Relaxed structures from a DFT study of Mo on Zn's site in ZnO (P63mc)

They can include metastable forms, forms that only their symmetry keeps from distorting, and reference structures, such as a clean host or a free molecule. Many lattices were held, and may come from another functional.

A supercell with the defect (1 Mo, 36 O and 35 Zn atoms, charge +4), relaxed in r2SCAN:
72
Lattice="9.7223 0 0 4.8612 8.4198 0 0 0 10.4402" pbc="T T T"
Zn 3.385 1.938 0.038
Zn 6.335 1.938 0.038
Zn 7.97 4.768 0.038
Zn 11.473 4.768 0.038
Zn 6.495 7.323 0.038
Zn 12.949 7.322 0.038
Zn 9.722 7.483 0.025
O 9.723 1.87 1.754
O 4.861 4.677 1.941
O 3.227 1.873 1.965
O 6.495 1.873 1.965
O 8.106 4.664 1.965
O 11.338 4.664 1.965
O 6.472 7.494 1.965
O 9.722 7.483 1.981
O 12.972 7.494 1.965
Zn 4.861 0.925 2.629
Zn 3.262 3.754 2.634
Zn 6.459 3.754 2.634
Zn 4.861 6.522 2.633
Zn 8.11 6.553 2.628
Zn 11.334 6.553 2.628
Zn 1.81 0.826 2.745
Zn 7.912 0.825 2.745
Zn 9.722 3.962 2.746
O 1.619 0.934 4.647
O 4.861 0.935 4.582
O 8.102 0.935 4.648
O 3.243 3.742 4.586
O 6.479 3.742 4.586
O 9.722 3.74 4.648
O 4.861 6.544 4.585
O 8.102 6.547 4.581
O 11.343 6.547 4.581
Zn 3.28 1.896 5.225
Zn 6.442 1.896 5.225
Zn 9.722 1.87 5.214
Zn 4.861 4.676 5.218
Zn 8.059 4.698 5.225
Zn 11.386 4.698 5.225
Zn 6.478 7.435 5.224
Zn 12.966 7.435 5.224
Zn 9.722 7.483 5.205
O 3.252 1.879 7.218
O 6.468 1.879 7.218
O 4.86 4.675 7.195
O 8.085 4.682 7.217
O 11.357 4.682 7.217
O 6.478 7.464 7.216
O 9.722 7.482 7.18
O 12.965 7.465 7.217
O 9.722 1.869 7.292
Zn 1.659 0.908 7.579
Zn 8.061 0.909 7.58
Zn 9.721 3.787 7.579
Zn 4.86 0.911 7.792
Zn 3.258 3.75 7.801
Zn 6.463 3.75 7.801
Zn 4.86 6.525 7.801
Zn 8.121 6.558 7.792
Zn 11.322 6.558 7.792
O 4.86 0.912 9.787
O 3.225 3.732 9.793
O 6.496 3.732 9.794
O 4.861 6.564 9.793
O 8.12 6.558 9.787
O 11.323 6.558 9.787
O 1.478 1.015 9.88
O 8.242 1.016 9.881
O 9.722 3.578 9.88
Mo 9.722 1.87 10.42
Zn 4.86 4.676 10.415

A supercell with the defect (1 Mo, 96 O and 95 Zn atoms, charge +4), relaxed in r2SCAN:
192
Lattice="12.9631 0 0 6.4815 11.2264 0 0 0 15.6603" pbc="T T T"
Zn 3.434 1.954 0.047
Zn 9.534 1.951 0.047
Zn 11.175 4.804 0.048
Zn 14.753 4.804 0.048
Zn 12.964 7.51 0.004
Zn 8.128 10.085 0.048
Zn 17.8 10.089 0.047
Zn 11.366 10.278 0.004
Zn 14.562 10.278 0.004
O 12.963 1.872 1.738
O 6.481 1.875 1.948
O 9.718 7.482 1.948
O 16.208 7.482 1.948
O 3.23 1.877 1.971
O 9.734 1.878 1.971
O 4.85 4.672 1.953
O 8.112 4.672 1.953
O 11.343 4.666 1.971
O 14.583 4.665 1.971
O 6.481 7.497 1.953
O 12.963 7.474 1.974
O 8.091 10.298 1.971
O 11.334 10.296 1.974
O 14.592 10.296 1.974
O 17.836 10.299 1.971
Zn 4.899 0.928 2.633
Zn 8.064 0.929 2.633
Zn 6.481 3.749 2.604
Zn 4.867 6.545 2.604
Zn 8.095 6.545 2.604
Zn 11.33 6.586 2.634
Zn 14.596 6.585 2.633
Zn 9.748 9.326 2.633
Zn 16.179 9.326 2.633
Zn 12.963 9.355 2.614
Zn 1.819 0.821 2.748
Zn 11.144 0.822 2.749
Zn 3.265 3.756 2.663
Zn 9.697 3.757 2.663
Zn 12.963 3.971 2.748
Zn 6.481 9.327 2.663
O 1.609 0.944 4.633
O 4.85 0.943 4.589
O 8.114 0.943 4.589
O 11.356 0.944 4.634
O 3.233 3.739 4.612
O 6.482 3.742 4.57
O 9.731 3.739 4.612
O 12.964 3.73 4.633
O 11.344 6.537 4.589
O 14.584 6.537 4.589
O 4.861 6.551 4.57
O 8.103 6.551 4.57
O 6.482 9.366 4.612
O 9.712 9.364 4.589
O 12.964 9.357 4.579
O 16.216 9.364 4.588
Zn 6.482 1.879 5.226
Zn 4.874 4.686 5.225
Zn 8.091 4.686 5.224
Zn 6.482 7.472 5.225
Zn 9.717 7.483 5.226
Zn 12.964 7.49 5.226
Zn 16.21 7.483 5.226
Zn 11.347 10.29 5.225
Zn 14.582 10.29 5.225
Zn 3.26 1.883 5.284
Zn 9.704 1.883 5.284
Zn 12.964 1.873 5.313
Zn 11.325 4.691 5.285
Zn 14.602 4.691 5.285
Zn 8.103 10.271 5.285
Zn 17.825 10.271 5.285
O 3.234 1.867 7.245
O 6.48 1.873 7.193
O 9.727 1.868 7.245
O 4.862 4.678 7.194
O 8.098 4.679 7.193
O 11.347 4.674 7.245
O 14.577 4.673 7.245
O 6.48 7.481 7.194
O 9.719 7.483 7.193
O 12.962 7.483 7.193
O 16.204 7.483 7.193
O 8.101 10.296 7.245
O 11.341 10.29 7.193
O 14.583 10.291 7.193
O 17.824 10.297 7.245
O 12.962 1.871 7.282
Zn 4.874 0.926 7.827
Zn 8.086 0.927 7.827
Zn 6.48 3.742 7.822
Zn 3.256 3.751 7.836
Zn 9.704 3.751 7.836
Zn 4.86 6.548 7.823
Zn 8.099 6.548 7.823
Zn 11.341 6.565 7.827
Zn 14.582 6.565 7.827
Zn 6.48 9.335 7.837
Zn 9.736 9.346 7.827
Zn 16.188 9.346 7.827
Zn 12.962 9.355 7.814
Zn 1.63 0.928 7.884
Zn 11.33 0.929 7.884
Zn 12.961 3.754 7.884
O 4.873 0.928 9.808
O 8.091 0.928 9.808
O 3.253 3.749 9.82
O 6.482 3.74 9.802
O 9.71 3.749 9.82
O 4.86 6.55 9.802
O 8.104 6.55 9.803
O 11.344 6.562 9.809
O 14.583 6.562 9.808
O 6.482 9.341 9.821
O 9.735 9.349 9.809
O 16.192 9.349 9.809
O 12.963 9.355 9.793
O 1.631 0.929 9.898
O 11.333 0.93 9.898
O 12.963 3.753 9.898
Zn 3.291 1.888 10.402
Zn 6.482 1.877 10.419
Zn 9.673 1.889 10.402
Zn 12.963 1.871 10.382
Zn 4.88 4.688 10.422
Zn 8.084 4.688 10.423
Zn 11.303 4.711 10.402
Zn 14.623 4.711 10.401
Zn 6.482 7.463 10.423
Zn 9.717 7.481 10.42
Zn 12.963 7.498 10.415
Zn 16.21 7.481 10.419
Zn 8.112 10.239 10.403
Zn 17.815 10.239 10.402
Zn 11.355 10.284 10.415
Zn 14.572 10.284 10.415
O 3.263 1.883 12.427
O 6.481 1.876 12.409
O 9.698 1.884 12.426
O 4.868 4.681 12.411
O 8.093 4.681 12.411
O 11.317 4.689 12.427
O 14.606 4.689 12.426
O 6.481 7.473 12.412
O 9.717 7.48 12.409
O 12.962 7.487 12.403
O 16.208 7.48 12.409
O 8.101 10.261 12.427
O 11.346 10.287 12.404
O 14.579 10.287 12.404
O 17.824 10.261 12.427
O 12.962 1.869 12.54
Zn 1.668 0.905 12.744
Zn 11.293 0.905 12.745
Zn 12.962 3.797 12.744
Zn 4.887 0.917 13.006
Zn 8.075 0.917 13.006
Zn 6.481 3.741 13.018
Zn 3.268 3.757 13.011
Zn 9.692 3.757 13.012
Zn 4.861 6.547 13.018
Zn 8.101 6.547 13.018
Zn 11.343 6.578 13.006
Zn 14.581 6.578 13.006
Zn 6.48 9.32 13.012
Zn 9.749 9.339 13.007
Zn 16.175 9.339 13.007
Zn 12.963 9.354 13.022
O 4.862 0.913 15.002
O 8.104 0.913 15.002
O 3.233 3.737 15.012
O 6.482 3.728 15.01
O 9.732 3.736 15.013
O 4.85 6.556 15.01
O 8.114 6.556 15.011
O 11.362 6.56 15.002
O 14.565 6.56 15.001
O 6.482 9.368 15.013
O 9.742 9.367 15.002
O 12.964 9.355 15.01
O 16.186 9.368 15.002
O 1.483 1.02 15.099
O 11.481 1.017 15.099
O 12.966 3.581 15.099
Zn 6.483 1.863 15.634
Mo 12.963 1.872 15.62
Zn 4.897 4.698 15.641
Zn 8.068 4.697 15.641
Zn 6.482 7.446 15.641
Zn 9.729 7.489 15.634
Zn 16.199 7.489 15.634

A supercell with the defect (1 Mo, 36 O and 35 Zn atoms, charge +4), relaxed in HSE06 with r2SCAN's correction to the forces for the k-mesh:
72
Lattice="9.7644 0 0 4.8822 8.4562 0 0 0 10.4873" pbc="T T T"
Zn 3.404 1.955 0.044
Zn 6.362 1.957 0.044
Zn 8.001 4.79 0.043
Zn 11.531 4.79 0.044
Zn 6.521 7.353 0.043
Zn 13.012 7.35 0.045
Zn 9.766 7.519 0.022
O 9.763 1.877 1.75
O 3.243 1.881 1.977
O 6.517 1.882 1.977
O 4.88 4.696 1.952
O 8.136 4.687 1.976
O 11.388 4.687 1.977
O 6.5 7.521 1.976
O 9.762 7.515 1.988
O 13.025 7.52 1.977
Zn 4.879 0.925 2.642
Zn 3.275 3.77 2.649
Zn 6.484 3.77 2.649
Zn 4.88 6.548 2.65
Zn 8.145 6.582 2.641
Zn 11.378 6.581 2.642
Zn 1.83 0.818 2.751
Zn 7.928 0.818 2.752
Zn 9.761 3.994 2.751
O 4.884 0.94 4.603
O 3.26 3.762 4.609
O 6.508 3.762 4.609
O 4.884 6.574 4.609
O 8.14 6.579 4.602
O 11.392 6.579 4.602
O 1.633 0.938 4.659
O 8.134 0.938 4.66
O 9.766 3.765 4.659
Zn 3.299 1.909 5.245
Zn 6.469 1.909 5.245
Zn 9.767 1.881 5.201
Zn 4.885 4.7 5.249
Zn 8.094 4.723 5.245
Zn 11.439 4.723 5.245
Zn 6.51 7.468 5.245
Zn 9.766 7.519 5.236
Zn 13.024 7.467 5.245
O 3.265 1.887 7.247
O 6.495 1.887 7.246
O 4.881 4.697 7.235
O 8.122 4.703 7.247
O 11.404 4.703 7.247
O 6.507 7.501 7.247
O 9.763 7.516 7.222
O 13.019 7.5 7.247
O 9.762 1.878 7.285
Zn 1.659 0.918 7.578
Zn 8.1 0.918 7.576
Zn 9.762 3.796 7.578
Zn 4.879 0.917 7.832
Zn 3.268 3.766 7.837
Zn 6.492 3.766 7.836
Zn 4.88 6.558 7.836
Zn 8.153 6.586 7.833
Zn 11.371 6.586 7.832
O 4.883 0.925 9.839
O 3.243 3.752 9.842
O 6.524 3.752 9.841
O 4.884 6.594 9.841
O 8.152 6.586 9.84
O 11.379 6.586 9.839
O 1.461 1.035 9.943
O 8.306 1.038 9.945
O 9.765 3.567 9.944
Mo 9.767 1.88 10.483
Zn 4.884 4.7 10.466

A supercell with the defect (1 Mo, 36 O and 35 Zn atoms, charge +4), relaxed in PBEsol with r2SCAN's correction to the forces for the k-mesh:
72
Lattice="9.708 0 0 4.854 8.4074 0 0 0 10.449" pbc="T T T"
Zn 3.382 1.939 0.042
Zn 6.332 1.94 0.042
Zn 7.962 4.765 0.042
Zn 11.459 4.763 0.041
Zn 6.489 7.316 0.041
Zn 12.936 7.315 0.041
Zn 9.712 7.477 0.029
O 9.705 1.865 1.752
O 4.85 4.668 1.944
O 3.22 1.87 1.967
O 6.481 1.871 1.967
O 8.088 4.656 1.967
O 11.319 4.655 1.967
O 6.459 7.479 1.966
O 9.705 7.471 1.982
O 12.951 7.479 1.967
Zn 4.85 0.922 2.632
Zn 3.253 3.746 2.639
Zn 6.445 3.747 2.64
Zn 4.85 6.509 2.639
Zn 8.095 6.542 2.632
Zn 11.314 6.541 2.632
Zn 1.8 0.823 2.742
Zn 7.898 0.823 2.743
Zn 9.702 3.95 2.742
O 1.62 0.937 4.644
O 4.857 0.938 4.585
O 8.094 0.937 4.645
O 3.241 3.741 4.589
O 6.473 3.742 4.59
O 9.711 3.739 4.645
O 4.858 6.539 4.589
O 8.094 6.542 4.585
O 11.33 6.543 4.584
Zn 3.277 1.897 5.229
Zn 6.438 1.898 5.23
Zn 9.712 1.872 5.216
Zn 4.858 4.674 5.224
Zn 8.054 4.696 5.23
Zn 11.371 4.695 5.229
Zn 6.474 7.431 5.229
Zn 12.952 7.431 5.229
Zn 9.713 7.477 5.211
O 3.246 1.877 7.219
O 6.454 1.876 7.22
O 4.851 4.668 7.198
O 8.071 4.675 7.221
O 11.339 4.676 7.219
O 6.467 7.453 7.219
O 9.705 7.471 7.185
O 12.944 7.452 7.219
O 9.704 1.865 7.288
Zn 1.654 0.908 7.586
Zn 8.045 0.907 7.586
Zn 9.705 3.779 7.586
Zn 4.849 0.909 7.802
Zn 3.25 3.744 7.809
Zn 6.45 3.744 7.809
Zn 4.851 6.515 7.808
Zn 8.107 6.547 7.801
Zn 11.303 6.548 7.802
O 4.856 0.915 9.793
O 3.223 3.73 9.797
O 6.489 3.731 9.798
O 4.857 6.556 9.797
O 8.113 6.552 9.792
O 11.31 6.552 9.793
O 1.481 1.016 9.886
O 8.229 1.016 9.887
O 9.711 3.577 9.886
Mo 9.71 1.87 10.427
Zn 4.857 4.673 10.429
